Relaxed structures: Mo2S3Se

One point defect at a time was put into Mo2S3Se: Se vacancy (site 1 of 2); S-on-Se antisite (site 1 of 2); Mo vacancy (site 4 of 4). The perfect cell has 36 atoms. Its lattice was held, and the atoms relaxed.

A neutral Se vacancy (site 1 of 2) in Mo2S3Se (R3m), 36-atom cell, relaxed in r2SCAN+D3(BJ):
35
Lattice="0 -5.548 0 -4.8047 2.774 0 1.6016 -0.9247 -24.9358" pbc="T T T"
S -1.602 -2.774 -23.401
S -3.203 0 -23.401
S 0 0 -23.401
S -3.203 -1.849 -20.371
S 0 -1.849 -20.371
S -1.602 0.925 -20.371
Mo -1.602 -2.774 -18.84
Mo -3.203 0 -18.84
Mo 0 0 -18.84
Se -3.203 -1.849 -17.141
Se 0 -1.849 -17.141
Se -1.602 0.925 -17.141
S 0.001 -3.698 -13.973
S -1.602 -0.924 -13.973
S -3.203 1.849 -13.973
Mo -1.601 -4.623 -12.429
Mo -3.203 -1.85 -12.429
Mo -0.001 -1.849 -12.429
S 0.004 -3.696 -10.886
S -1.605 -0.922 -10.886
S -3.203 1.845 -10.886
Se -1.602 -2.774 -7.81
Se 0 0 -7.81
Mo 0.028 -3.683 -6.104
Mo -1.629 -0.909 -6.104
Mo -3.203 1.818 -6.104
S -1.601 -2.774 -4.581
S -3.203 0 -4.591
S 0 0 -4.581
S -3.203 -1.849 -1.551
S 0 -1.849 -1.551
S -1.601 0.925 -1.551
Mo -1.602 -2.774 -0.007
Mo -3.203 0 -0.008
Mo 0 0 -0.007

A neutral Se vacancy (site 1 of 2) in Mo2S3Se (R3m), 36-atom cell, relaxed in rVV10:
35
Lattice="0 -5.6331 0 -4.8784 2.8166 0 1.6261 -0.9389 -25.0676" pbc="T T T"
S -1.626 -2.816 -23.515
S -3.252 0 -23.515
S 0 0 -23.515
S -3.253 -1.878 -20.497
S 0 -1.878 -20.497
S -1.626 0.939 -20.497
Mo -1.626 -2.816 -18.946
Mo -3.253 0 -18.946
Mo 0 0 -18.946
Se -3.253 -1.878 -17.212
Se 0 -1.878 -17.212
Se -1.626 0.939 -17.212
S 0.001 -3.755 -14.054
S -1.627 -0.938 -14.054
S -3.252 1.877 -14.054
Mo -1.625 -4.694 -12.488
Mo -3.252 -1.879 -12.488
Mo -0.001 -1.877 -12.488
S 0.004 -3.753 -10.923
S -1.631 -0.936 -10.923
S -3.252 1.873 -10.923
Se -1.626 -2.817 -7.877
Se 0 0 -7.877
Mo 0.026 -3.741 -6.136
Mo -1.652 -0.924 -6.136
Mo -3.252 1.848 -6.136
S -1.626 -2.817 -4.591
S -3.252 0 -4.603
S 0 0 -4.591
S -3.252 -1.878 -1.576
S 0 -1.878 -1.576
S -1.626 0.939 -1.576
Mo -1.626 -2.817 -0.011
Mo -3.252 0 -0.012
Mo 0 0 -0.011

A neutral S-on-Se antisite (site 1 of 2) in Mo2S3Se (R3m), 36-atom cell, relaxed in r2SCAN+D3(BJ):
36
Lattice="0 -5.548 0 -4.8047 2.774 0 1.6016 -0.9247 -24.9358" pbc="T T T"
S -1.602 -2.774 -23.404
S -3.203 0 -23.404
S 0 0 -23.404
S -3.203 -1.849 -20.37
S 0 -1.849 -20.37
S -1.602 0.925 -20.37
Mo -1.602 -2.774 -18.839
Mo -3.203 0 -18.839
Mo 0 0 -18.839
Se -3.203 -1.849 -17.14
Se 0 -1.849 -17.14
Se -1.602 0.925 -17.14
S 0.001 -3.699 -13.974
S -1.601 -0.925 -13.974
S -3.203 1.849 -13.974
Mo -1.6 -4.623 -12.43
Mo -3.203 -1.85 -12.43
Mo 0 -1.849 -12.43
S 0.003 -3.698 -10.887
S -1.604 -0.924 -10.887
S -3.203 1.846 -10.887
Se -1.602 -2.774 -7.824
Se 0 0 -7.824
S -3.203 0 -7.667
Mo 0.017 -3.689 -6.125
Mo -1.619 -0.915 -6.125
Mo -3.203 1.83 -6.125
S -1.602 -2.774 -4.602
S -3.203 0 -4.566
S 0 0 -4.602
S -3.203 -1.85 -1.554
S -0.001 -1.849 -1.554
S -1.601 0.925 -1.554
Mo -1.602 -2.774 -0.011
Mo -3.203 0 -0.012
Mo 0 0 -0.011

A neutral S-on-Se antisite (site 1 of 2) in Mo2S3Se (R3m), 36-atom cell, relaxed in rVV10:
36
Lattice="0 -5.6331 0 -4.8784 2.8166 0 1.6261 -0.9389 -25.0676" pbc="T T T"
S -1.626 -2.816 -23.516
S -3.252 0 -23.516
S 0 0 -23.516
S -3.252 -1.878 -20.499
S 0 -1.878 -20.499
S -1.626 0.939 -20.499
Mo -1.626 -2.817 -18.947
Mo -3.252 0 -18.947
Mo 0 0 -18.947
Se -3.252 -1.878 -17.214
Se 0 -1.878 -17.214
Se -1.626 0.939 -17.214
S 0.001 -3.755 -14.059
S -1.626 -0.939 -14.059
S -3.252 1.877 -14.059
Mo -1.625 -4.694 -12.493
Mo -3.252 -1.879 -12.493
Mo 0 -1.878 -12.493
S 0.003 -3.754 -10.928
S -1.629 -0.937 -10.928
S -3.252 1.874 -10.928
Se -1.626 -2.816 -7.884
Se 0 0 -7.884
S -3.252 0 -7.715
Mo 0.018 -3.745 -6.151
Mo -1.645 -0.928 -6.151
Mo -3.252 1.857 -6.151
S -1.626 -2.816 -4.609
S -3.252 0 -4.569
S 0 0 -4.609
S -1.626 -4.694 -1.578
S -3.253 -1.878 -1.578
S -0.001 -1.877 -1.578
Mo -1.626 -2.816 -0.013
Mo -3.253 0 -0.013
Mo 0 0 -0.013

A neutral Mo vacancy (site 4 of 4) in Mo2S3Se (R3m), 36-atom cell, relaxed in r2SCAN+D3(BJ):
35
Lattice="0 -5.548 0 -4.8047 2.774 0 1.6016 -0.9247 -24.9358" pbc="T T T"
S -1.569 -2.792 -23.438
S -3.171 -0.019 -23.438
S 0.032 -0.019 -23.438
S -3.194 -1.855 -20.412
S 0.009 -1.855 -20.412
S -1.593 0.919 -20.412
Mo -1.593 -2.779 -18.883
Mo -3.194 -0.005 -18.883
Mo 0.009 -0.005 -18.883
Se -3.195 -1.854 -17.181
Se 0.009 -1.854 -17.181
Se -1.593 0.92 -17.182
S -0.01 -3.693 -14.007
S -1.611 -0.918 -14.007
S -3.212 1.855 -14.005
Mo -3.213 -1.842 -12.464
Mo -0.011 -1.844 -12.464
Mo -1.61 0.93 -12.462
S -0.009 -3.692 -10.919
S -1.612 -0.921 -10.919
S -3.214 1.856 -10.916
Se -0.188 0.109 -7.759
Se -1.745 -2.777 -7.654
Se -3.273 0.126 -7.654
Mo -0.001 -3.684 -5.916
Mo -1.615 -0.932 -5.916
S 0.037 -0.022 -4.578
S -1.528 -2.757 -4.465
S -3.181 -0.072 -4.465
S -3.171 -1.867 -1.586
S 0.032 -1.868 -1.586
S -1.566 0.904 -1.588
Mo -1.569 -2.793 -0.045
Mo -3.17 -0.019 -0.045
Mo -4.772 2.755 -0.044

A neutral Mo vacancy (site 4 of 4) in Mo2S3Se (R3m), 36-atom cell, relaxed in rVV10:
35
Lattice="0 -5.6331 0 -4.8784 2.8166 0 1.6261 -0.9389 -25.0676" pbc="T T T"
S -1.601 -2.83 -23.536
S -3.228 -0.015 -23.536
S 0.025 -0.014 -23.536
S -3.245 -1.882 -20.537
S 0.007 -1.882 -20.537
S -1.619 0.935 -20.537
Mo -1.619 -2.82 -18.989
Mo -3.245 -0.004 -18.989
Mo 0.007 -0.004 -18.989
Se -3.246 -1.882 -17.253
Se 0.007 -1.881 -17.253
Se -1.62 0.935 -17.253
S -0.006 -3.752 -14.097
S -1.632 -0.935 -14.097
S -3.257 1.881 -14.094
Mo -3.258 -1.873 -12.532
Mo -0.007 -1.875 -12.532
Mo -1.63 0.941 -12.53
S -0.005 -3.751 -10.965
S -1.632 -0.937 -10.965
S -3.259 1.882 -10.962
Se -0.153 0.088 -7.818
Se -1.75 -2.821 -7.734
Se -3.31 0.11 -7.734
Mo 0.005 -3.743 -5.948
Mo -1.634 -0.95 -5.948
S 0.026 -0.015 -4.581
S -1.568 -2.805 -4.493
S -3.233 -0.057 -4.493
S -3.228 -1.891 -1.596
S 0.024 -1.892 -1.596
S -1.599 0.923 -1.597
Mo -1.601 -2.831 -0.032
Mo -3.227 -0.014 -0.032
Mo -4.853 2.802 -0.031
